Computed properties of La3TeS2 (I4/mmm)

This crystal was derived from LaTe (Fm-3m) by replacing 66.7% of the Te by S in an ordered pattern. Its cell repeats the parent's along one axis only, so it is a superlattice, whose gap and energy can be far from those of a well-mixed alloy.

Method
Structure relaxed by r2SCAN in our DFT code. Relaxed separately: the machine-learned potential PET-OMAD-S and WC (Quantum ESPRESSO).

Computing times, on virtual CPUs of a shared Intel Xeon (Granite Rapids) server
Method | k-points | One run
r2SCAN (our DFT code) | 6×6×6 | 69 s on 1 CPU
r2SCAN (VASP) | 6×6×6 | not given
WC (Quantum ESPRESSO) | 6×6×6 | not given
PET-OMAD-S | n/a | under 1 s on 1 CPU
One run is the wall time to compute the 6-atom cell from scratch, at fixed geometry with those k-points, plus any analysis of its bands, orbitals and charges, which differs between methods.

The formation energy's elemental references include the S8 molecule. The density of states is a broadened average over interpolated bands, and can be 20% or more from the value at the Fermi level itself.

Properties
Property | r2SCAN | PET-OMAD-S | WC
Formation energy (eV/atom) | −2.157 | −1.773 | −1.936
Volume per atom (Å³) | 28.61 | 27.40 | 27.48
Bulk modulus (GPa) | 71 | 59 | n/a
Density of states within 0.4 eV of E_F (states/eV per atom) | 0.56 | n/a | 0.54
Shear modulus (GPa) | 35 | 16 | n/a
Debye temperature from elasticity (K) | 264 | 180 | n/a

It has no band gap in r2SCAN, and the states at the Fermi level are mainly La d and La f.

Stability
At 0 K, r2SCAN finds no imaginary vibration at the zone centre.

Structure
data_La3TeS2
_symmetry_space_group_name_H-M 'I4/mmm'
_symmetry_Int_Tables_number 139
_cell_length_a 4.339
_cell_length_b 4.339
_cell_length_c 18.237
_cell_angle_alpha 90
_cell_angle_beta 90
_cell_angle_gamma 90
loop_
_atom_site_label
_atom_site_fract_x
_atom_site_fract_y
_atom_site_fract_z
Te1 0 0 0.5
S1 0 0 0.1655
La1 0 0 0.3248
La2 0 0 0